Computed properties of YIn3Ga2N6 (P3m1)

This crystal was derived from YSc3Ga2N6 (P3m1; itself made from ScN by substitution) by replacing Sc by In.

The geometry is from PBEsol (420 eV cutoff) under symmetry constraints. Single-point runs followed with the hybrid r2SCAN0. Values from the machine-learned potential MACE-MPA-0 follow a separate relaxation.

Computing times, on virtual CPUs of a shared Intel Xeon (Granite Rapids) server
Method | k-points | One run
PBEsol | 9×9×2 | 56 s on 1 CPU
r2SCAN | 9×9×2 | 57 s on 1 CPU
r2SCAN0 | 5×5×1 | 3.8 min on 1 CPU
MACE-MPA-0 | n/a | under 1 s on 1 CPU
One run is the wall time to compute the 12-atom cell from scratch, at fixed geometry with those k-points, plus any analysis of its bands, orbitals and charges, which differs between methods.

A machine-learned potential finds that this structure, once disturbed, distorts and gains at least 100 meV per atom. The r2SCAN0 k-mesh misses a band edge, which was reached by a step of 0.57 eV along the PBEsol bands. In PBEsol, the valence edge lies off the points of symmetry and was only roughly located, which at times puts the hole mass 10% or more off.

Property | Method and value
Band gap (eV) | PBEsol gives 0.56, r2SCAN0 gives 2.81
Formation energy (eV/atom) | PBEsol gives −0.191, MACE-MPA-0 gives −0.090
Volume per atom (Å³) | PBEsol gives 11.82, MACE-MPA-0 gives 12.26
Harmonic-mean electron mass (m_e) | PBEsol gives 0.246
Harmonic-mean hole mass (m_e) | PBEsol gives 1.22

In PBEsol the gap is indirect; the valence edge is mainly N p; the conduction edge is mainly Ga s and In s.

At 0 K, MACE-MPA-0 finds it unstable, with imaginary vibration at the zone centre (down to 171i cm⁻¹).

The crystal is trigonal (P3m1). Its primitive cell in fractional coordinates:
a, b, c = 3.235, 3.235, 15.655 Å; α, β, γ = 90°, 90°, 120°
N 0.6667 0.3333 0.0742
N 0 0 0.252
N 0.3333 0.6667 0.425
N 0.6667 0.3333 0.6001
N 0 0 0.7496
N 0.3333 0.6667 0.8993
In 0 0 0.9877
In 0.6667 0.3333 0.3384
In 0 0 0.5117
Ga 0.3333 0.6667 0.6737
Ga 0.6667 0.3333 0.8253
Y 0.3333 0.6667 0.1631